Relaxed structures: Hg2Zn2Se3Te

In Hg2Zn2Se3Te, every Zn atom was replaced by Mg or Cd. Each began in the structure of Hg2Zn2Se3Te, and the atoms and the lattice relaxed within its symmetry.

Hg2Zn2Se3Te (P-4m2), relaxed in LDA (VASP):
{"group": "P-4m2", "cell": {"a": 4.173, "c": 11.94}, "sites": [["Hg", "2g", 0, 0.5, 0.6503], ["Se", "1a", 0, 0, 0], ["Se", "2f", 0.5, 0.5, 0.2155], ["Te", "1d", 0, 0, 0.5], ["Zn", "2g", 0, 0.5, 0.1083]]}

Hg2Zn2Se3Te (P-4m2), relaxed in MS1 (VASP):
{"group": "P-4m2", "cell": {"a": 4.221, "c": 12.181}, "sites": [["Hg", "2g", 0, 0.5, 0.6468], ["Se", "1a", 0, 0, 0], ["Se", "2f", 0.5, 0.5, 0.2193], ["Te", "1d", 0, 0, 0.5], ["Zn", "2g", 0, 0.5, 0.1101]]}

Hg2Zn2Se3Te (P-4m2), relaxed in WC (SIESTA):
{"group": "P-4m2", "cell": {"a": 4.261, "c": 12.013}, "sites": [["Hg", "2g", 0, 0.5, 0.6503], ["Se", "1a", 0, 0, 0], ["Se", "2f", 0.5, 0.5, 0.2168], ["Te", "1d", 0, 0, 0.5], ["Zn", "2g", 0, 0.5, 0.1081]]}

Hg2Mg2Se3Te (P-4m2), relaxed in PBEsol (our DFT code):
{"group": "P-4m2", "cell": {"a": 4.377, "c": 12.011}, "sites": [["Hg", "2g", 0, 0.5, 0.6433], ["Mg", "2g", 0, 0.5, 0.1151], ["Se", "1a", 0, 0, 0], ["Se", "2f", 0.5, 0.5, 0.2293], ["Te", "1d", 0, 0, 0.5]]}

Hg2Mg2Se3Te (P-4m2), relaxed in LDA (VASP):
{"group": "P-4m2", "cell": {"a": 4.344, "c": 11.87}, "sites": [["Hg", "2g", 0, 0.5, 0.6437], ["Mg", "2g", 0, 0.5, 0.1148], ["Se", "1a", 0, 0, 0], ["Se", "2f", 0.5, 0.5, 0.2283], ["Te", "1d", 0, 0, 0.5]]}

Hg2Mg2Se3Te (P-4m2), relaxed in MS1 (VASP):
{"group": "P-4m2", "cell": {"a": 4.386, "c": 12.134}, "sites": [["Hg", "2g", 0, 0.5, 0.6408], ["Mg", "2g", 0, 0.5, 0.116], ["Se", "1a", 0, 0, 0], ["Se", "2f", 0.5, 0.5, 0.2305], ["Te", "1d", 0, 0, 0.5]]}

Hg2Mg2Se3Te (P-4m2), relaxed in WC (SIESTA):
{"group": "P-4m2", "cell": {"a": 4.428, "c": 11.906}, "sites": [["Hg", "2g", 0, 0.5, 0.6447], ["Mg", "2g", 0, 0.5, 0.1151], ["Se", "1a", 0, 0, 0], ["Se", "2f", 0.5, 0.5, 0.2289], ["Te", "1d", 0, 0, 0.5]]}

Hg2Cd2Se3Te (P-4m2), relaxed in PBEsol (our DFT code):
{"group": "P-4m2", "cell": {"a": 4.397, "c": 12.355}, "sites": [["Cd", "2g", 0, 0.5, 0.119], ["Hg", "2g", 0, 0.5, 0.639], ["Se", "1a", 0, 0, 0], ["Se", "2f", 0.5, 0.5, 0.2383], ["Te", "1d", 0, 0, 0.5]]}

Hg2Cd2Se3Te (P-4m2), relaxed in LDA (VASP):
{"group": "P-4m2", "cell": {"a": 4.359, "c": 12.235}, "sites": [["Cd", "2g", 0, 0.5, 0.1188], ["Hg", "2g", 0, 0.5, 0.6391], ["Se", "1a", 0, 0, 0], ["Se", "2f", 0.5, 0.5, 0.2379], ["Te", "1d", 0, 0, 0.5]]}

Hg2Cd2Se3Te (P-4m2), relaxed in MS1 (VASP):
{"group": "P-4m2", "cell": {"a": 4.433, "c": 12.458}, "sites": [["Cd", "2g", 0, 0.5, 0.1206], ["Hg", "2g", 0, 0.5, 0.6355], ["Se", "1a", 0, 0, 0], ["Se", "2f", 0.5, 0.5, 0.2414], ["Te", "1d", 0, 0, 0.5]]}

Hg2Cd2Se3Te (P-4m2), relaxed in HSE06 (VASP):
{"group": "P-4m2", "cell": {"a": 4.437, "c": 12.464}, "sites": [["Cd", "2g", 0, 0.5, 0.1197], ["Hg", "2g", 0, 0.5, 0.6377], ["Se", "1a", 0, 0, 0], ["Se", "2f", 0.5, 0.5, 0.2394], ["Te", "1d", 0, 0, 0.5]]}

Hg2Cd2Se3Te (P-4m2), relaxed in WC (SIESTA):
{"group": "P-4m2", "cell": {"a": 4.426, "c": 12.33}, "sites": [["Cd", "2g", 0, 0.5, 0.1182], ["Hg", "2g", 0, 0.5, 0.6401], ["Se", "1a", 0, 0, 0], ["Se", "2f", 0.5, 0.5, 0.2377], ["Te", "1d", 0, 0, 0.5]]}
